Relaxed structures: Ta3WFe2

In Ta3WFe2, every Ta atom was replaced by V or Nb. Each began in the structure of Ta3WFe2, and the atoms and the lattice relaxed within its symmetry.

V3WFe2 (P4/mmm), held on the lattice of Ta3WFe2, spin-polarized, relaxed in PBEsol (GPAW) (doubtful):
{"group": "P4/mmm", "cell": {"a": 3.118, "c": 9.192}, "sites": [["Fe", "2h", 0.5, 0.5, 0.1623], ["V", "1a", 0, 0, 0], ["V", "2g", 0, 0, 0.3307], ["W", "1d", 0.5, 0.5, 0.5]]}
